Relaxed structures: Pb2Bi2Se5

In Pb2Bi2Se5, one Pb atom in 8 was replaced by Cu, In or Sb. All runs used one cell of 36 atoms, in which the atoms and the lattice relaxed.

Pb2Bi2Se5 (P-3m1), relaxed in r2SCAN+rVV10 (VASP):
{"group": "P-3m1", "cell": {"a": 4.227, "c": 16.877}, "sites": [["Bi", "2c", 0, 0, 0.33], ["Pb", "2d", "1/3", "2/3", 0.109], ["Se", "1a", 0, 0, 0], ["Se", "2d", "1/3", "2/3", 0.4187], ["Se", "2d", "1/3", "2/3", 0.7833]]}

Cu substituting for Pb in Pb2Bi2Se5 (P-3m1), 1 in 8, relaxed in r2SCAN+rVV10 (VASP):
{"group": "P3m1", "cell": {"a": 8.381, "c": 16.837}, "sites": [["Bi", "1b", "1/3", "2/3", 0.3293], ["Bi", "1b", "1/3", "2/3", 0.6703], ["Bi", "3d", 0.3312, 0.1656, 0.3273], ["Bi", "3d", 0.3341, 0.1671, 0.6674], ["Cu", "1a", 0, 0, 0.1825], ["Pb", "1c", "2/3", "1/3", 0.8991], ["Pb", "3d", 0.165, 0.33, 0.8907], ["Pb", "3d", 0.502, 0.004, 0.1041], ["Se", "1a", 0, 0, 0.4197], ["Se", "1a", 0, 0, 0.7803], ["Se", "1b", "1/3", "2/3", 0.9984], ["Se", "1c", "2/3", "1/3", 0.2161], ["Se", "1c", "2/3", "1/3", 0.5755], ["Se", "3d", 0.0008, 0.5004, 0.7802], ["Se", "3d", 0.0039, 0.502, 0.4186], ["Se", "3d", 0.1611, 0.3221, 0.2115], ["Se", "3d", 0.1664, 0.3329, 0.5769], ["Se", "3d", 0.3281, 0.1641, 0.9996]]}

Cu substituting for Pb in Pb2Bi2Se5 (P-3m1), 1 in 8, relaxed in rev-vdW-DF2 (VASP):
{"group": "P3m1", "cell": {"a": 8.426, "c": 16.729}, "sites": [["Bi", "1b", "1/3", "2/3", 0.3316], ["Bi", "1b", "1/3", "2/3", 0.6675], ["Bi", "3d", 0.3315, 0.1657, 0.3303], ["Bi", "3d", 0.3344, 0.1672, 0.6647], ["Cu", "1a", 0, 0, 0.1829], ["Pb", "1c", "2/3", "1/3", 0.8991], ["Pb", "3d", 0.1651, 0.3301, 0.8897], ["Pb", "3d", 0.502, 0.0039, 0.1052], ["Se", "1a", 0, 0, 0.4245], ["Se", "1a", 0, 0, 0.7778], ["Se", "1b", "1/3", "2/3", 0.9981], ["Se", "1c", "2/3", "1/3", 0.218], ["Se", "1c", "2/3", "1/3", 0.5706], ["Se", "3d", 0.0033, 0.5017, 0.4231], ["Se", "3d", 0.1616, 0.3231, 0.2133], ["Se", "3d", 0.1667, 0.3333, 0.5722], ["Se", "3d", 0.3261, 0.1631, 0.9999], ["Se", "3d", 0.5002, 0.0003, 0.7783]]}

In substituting for Pb in Pb2Bi2Se5 (P-3m1), 1 in 8, spin-polarized, relaxed in r2SCAN+rVV10 (VASP):
{"group": "P3m1", "cell": {"a": 8.444, "c": 16.793}, "sites": [["Bi", "1b", "1/3", "2/3", 0.3268], ["Bi", "1b", "1/3", "2/3", 0.6703], ["Bi", "3d", 0.3323, 0.1662, 0.3292], ["Bi", "3d", 0.3341, 0.167, 0.6701], ["In", "1a", 0, 0, 0.1098], ["Pb", "1c", "2/3", "1/3", 0.8936], ["Pb", "3d", 0.0002, 0.5001, 0.1093], ["Pb", "3d", 0.166, 0.332, 0.892], ["Se", "1a", 0, 0, 0.4195], ["Se", "1a", 0, 0, 0.7828], ["Se", "1b", "1/3", "2/3", 0.9996], ["Se", "1c", "2/3", "1/3", 0.2169], ["Se", "1c", "2/3", "1/3", 0.58], ["Se", "3d", 0.0025, 0.5013, 0.4171], ["Se", "3d", 0.161, 0.3221, 0.2125], ["Se", "3d", 0.1673, 0.3347, 0.581], ["Se", "3d", 0.3222, 0.1611, 0.0042], ["Se", "3d", 0.5018, 0.0035, 0.7848]]}

In substituting for Pb in Pb2Bi2Se5 (P-3m1), 1 in 8, spin-polarized, relaxed in rev-vdW-DF2 (VASP):
{"group": "P3m1", "cell": {"a": 8.486, "c": 16.664}, "sites": [["Bi", "1b", "1/3", "2/3", 0.3302], ["Bi", "1b", "1/3", "2/3", 0.6672], ["Bi", "3d", 0.3327, 0.1664, 0.3327], ["Bi", "3d", 0.334, 0.167, 0.6667], ["In", "1a", 0, 0, 0.1113], ["Pb", "1c", "2/3", "1/3", 0.8924], ["Pb", "3d", 0.0002, 0.5001, 0.1104], ["Pb", "3d", 0.1661, 0.3321, 0.8907], ["Se", "1a", 0, 0, 0.4248], ["Se", "1a", 0, 0, 0.7803], ["Se", "1b", "1/3", "2/3", 0.9995], ["Se", "1c", "2/3", "1/3", 0.2191], ["Se", "1c", "2/3", "1/3", 0.5744], ["Se", "3d", 0.0016, 0.5008, 0.4229], ["Se", "3d", 0.1622, 0.3244, 0.2155], ["Se", "3d", 0.1672, 0.3344, 0.5754], ["Se", "3d", 0.3239, 0.162, 0.0037], ["Se", "3d", 0.5014, 0.0028, 0.7822]]}

Sb substituting for Pb in Pb2Bi2Se5 (P-3m1), 1 in 8, relaxed in r2SCAN+rVV10 (VASP):
{"group": "P3m1", "cell": {"a": 8.46, "c": 16.803}, "sites": [["Bi", "1b", "1/3", "2/3", 0.3285], ["Bi", "1b", "1/3", "2/3", 0.6699], ["Bi", "3d", 0.3321, 0.166, 0.3293], ["Bi", "3d", 0.3339, 0.1669, 0.67], ["Pb", "1c", "2/3", "1/3", 0.8917], ["Pb", "3d", 0, 0.5, 0.109], ["Pb", "3d", 0.1667, 0.3334, 0.8909], ["Sb", "1a", 0, 0, 0.1079], ["Se", "1a", 0, 0, 0.4191], ["Se", "1a", 0, 0, 0.7832], ["Se", "1b", "1/3", "2/3", 0], ["Se", "1c", "2/3", "1/3", 0.2172], ["Se", "1c", "2/3", "1/3", 0.5808], ["Se", "3d", 0.0034, 0.5017, 0.4172], ["Se", "3d", 0.1601, 0.3203, 0.2128], ["Se", "3d", 0.1672, 0.3343, 0.5814], ["Se", "3d", 0.3209, 0.1605, 0.0049], ["Se", "3d", 0.5021, 0.0043, 0.7852]]}

Sb substituting for Pb in Pb2Bi2Se5 (P-3m1), 1 in 8, relaxed in rev-vdW-DF2 (VASP):
{"group": "P3m1", "cell": {"a": 8.498, "c": 16.686}, "sites": [["Bi", "1b", "1/3", "2/3", 0.3317], ["Bi", "1b", "1/3", "2/3", 0.6667], ["Bi", "3d", 0.3323, 0.1661, 0.3324], ["Bi", "3d", 0.3337, 0.1669, 0.6669], ["Pb", "1c", "2/3", "1/3", 0.8908], ["Pb", "3d", 0.0001, 0.5, 0.11], ["Pb", "3d", 0.1668, 0.3336, 0.8898], ["Sb", "1a", 0, 0, 0.1092], ["Se", "1a", 0, 0, 0.4242], ["Se", "1a", 0, 0, 0.7811], ["Se", "1b", "1/3", "2/3", 0.0001], ["Se", "1c", "2/3", "1/3", 0.2193], ["Se", "1c", "2/3", "1/3", 0.5756], ["Se", "3d", 0.0031, 0.5016, 0.4227], ["Se", "3d", 0.1604, 0.3208, 0.2153], ["Se", "3d", 0.167, 0.3341, 0.5761], ["Se", "3d", 0.3215, 0.1607, 0.0047], ["Se", "3d", 0.502, 0.004, 0.7827]]}
